Relaxed structures: YAlO3

In YAlO3, every O atom was replaced by S or Se. Each began in the structure of YAlO3, and the atoms and the lattice relaxed within its symmetry.

YAlSe3 (Imma), unstable to distortion according to a learned potential, relaxed in PBEsol (VASP):
{"group": "Imma", "cell": {"a": 6.779, "b": 9.976, "c": 6.784}, "sites": [["Al", "4b", 0, 0, 0.5], ["Se", "4e", 0, 0.25, 0.3802], ["Se", "8g", 0.25, 0.0703, 0.75], ["Y", "4e", 0, 0.25, 0.9628]]}
